Crystal record: CdN3 (P21/c)

This crystal was modelled from HgN3 (P21/c) by replacing Hg by Cd.

We optimised the atoms and lattice with plane-wave r2SCAN+D3(BJ) in VASP, keeping the symmetry. For comparison we relaxed it with the hybrid HSE06+D3 (VASP).

Computing times, on virtual CPUs of a shared Intel Xeon server
Method | k-points | One run
r2SCAN+D3(BJ) (VASP) | 7×2×4 | not given
r2SCAN+D3(BJ) (GPAW) | 7×2×4 | 15 min on 8 CPUs
GLLB-SC (GPAW) | 7×2×4 | 3.5 min on 4 CPUs
v2-sregTM (VASP) | 7×2×4 | not given
HSE06+D3 (VASP) | 4×1×2 | not given
revM06 (VASP) | 4×1×2 | not given
One run is the wall time to compute the 16-atom cell from scratch, at fixed geometry with those k-points, plus any analysis of its bands, orbitals and charges, which differs between methods. Semilocal runs correct the energies, forces and stresses of HSE06+D3 (VASP) for a coarse k-mesh, and a single run's time leaves them out.

HSE06+D3 (VASP): In tests on layered crystals, this functional mostly had a layer's own lattice within 1%, but put the layers 2 to 3% too far apart. The HSE06+D3 k-mesh is coarse, which can put its gap about 0.1 eV off.

The crystal is monoclinic (P21/c). Its primitive cell in extended XYZ format, in Å:
16
Lattice="3.582 0 0.0295 0 11.1319 0 -2.1649 0 5.896" pbc="T T T"
N -0.278 1.078 3.45
N 1.695 10.054 2.475
N 0.613 6.644 5.423
N 0.805 4.488 0.502
N 0.085 2.146 3.821
N 1.333 8.986 2.104
N 0.25 7.712 5.052
N 1.167 3.42 0.873
N 1.515 2.377 1.27
N -0.098 8.755 4.656
N 0.984 7.943 1.708
N 0.433 3.189 4.218
Cd -0.397 0.516 1.164
Cd 1.815 10.616 4.761
Cd 2.897 6.082 1.813
Cd -1.48 5.05 4.112

Property | Method and value
Band gap (eV) | r2SCAN+D3(BJ) gives 1.54, HSE06+D3 gives 2.31
Formation energy (eV/atom) | r2SCAN+D3(BJ) gives 0.351
Volume per atom (Å³) | r2SCAN+D3(BJ) gives 14.74, HSE06+D3 gives 15.43

In r2SCAN+D3(BJ) the gap is direct; the valence edge is mainly Cd s and N p; the conduction edge is mainly N p and Cd s. In GPAW, r2SCAN+D3(BJ) gives a formation energy of 0.398 eV/atom. revM06 typically makes a semiconductor's gap 1.3 eV too wide. The hybrid revM06 in the program VASP disagrees on the band gap, giving 3.45 eV. Local-orbital vdW-DF-cx in the program SIESTA disagrees on the band gap, giving 0.92 eV.

At 0 K, the machine-learned potential PET-OMat-S+D3(BJ) finds no imaginary vibration in a supercell of 64 atoms. In r2SCAN+D3(BJ) it is unstable against its elements.